Crystal record: CoNiAl2 (Pmc21)

The starting structure is that of NiGe (Pnma), with half of the Ni replaced by Co and Ge replaced by Al in one ordered arrangement.

PBEsol: plane-wave DFT (VASP), gave the structure
PET-OMat-S: machine-learned potential, relaxed for itself

Computing times, on virtual CPUs of a shared server
Method | k-points | One run
PBEsol (VASP) | 9×7×7 | 96 s on 1 CPU
r2SCAN (VASP) | 9×7×7 | 3.8 min on 2 CPUs
PET-OMat-S | n/a | under 1 s on 1 CPU
One run is the wall time to compute the 8-atom cell from scratch, at fixed geometry with those k-points, plus any analysis of its bands, orbitals and charges, which differs between methods.

The density of states is a broadened average over interpolated bands, and can be 20% or more from the value at the Fermi level itself. The properties listed below are for a state with no moment on Co or Ni.

The crystal is orthorhombic (Pmc21). Its primitive cell in extended XYZ format, in Å:
8
Lattice="4.0206 0 0 0 4.9244 0 0 0 4.784" pbc="T T T"
Al 2.01 4.43 1.747
Al 0 3.161 2.991
Al 2.01 0.494 4.139
Al 0 1.763 0.599
Co 0 0.658 2.835
Co 0 4.267 0.443
Ni 2.01 2.006 1.995
Ni 2.01 2.918 4.387

Formation energy (eV/atom): PBEsol gives −0.481, PET-OMat-S gives −0.456
Volume per atom (Å³): PBEsol gives 11.84, PET-OMat-S gives 12.17
Density of states at E_F (states/eV per atom): PBEsol gives 0.65
Highest phonon at Γ (cm⁻¹): PBEsol gives 431, PET-OMat-S gives 404

It has no band gap in PBEsol, and the states at the Fermi level are mainly Co d and Ni d.

A sample of this composition has been made, with a cell that fits Pm-3m (Muralikrishna et al., 2020).

At 0 K, PBEsol finds no imaginary vibration at the zone centre, though PET-OMat-S finds almost no stiffness against one strain.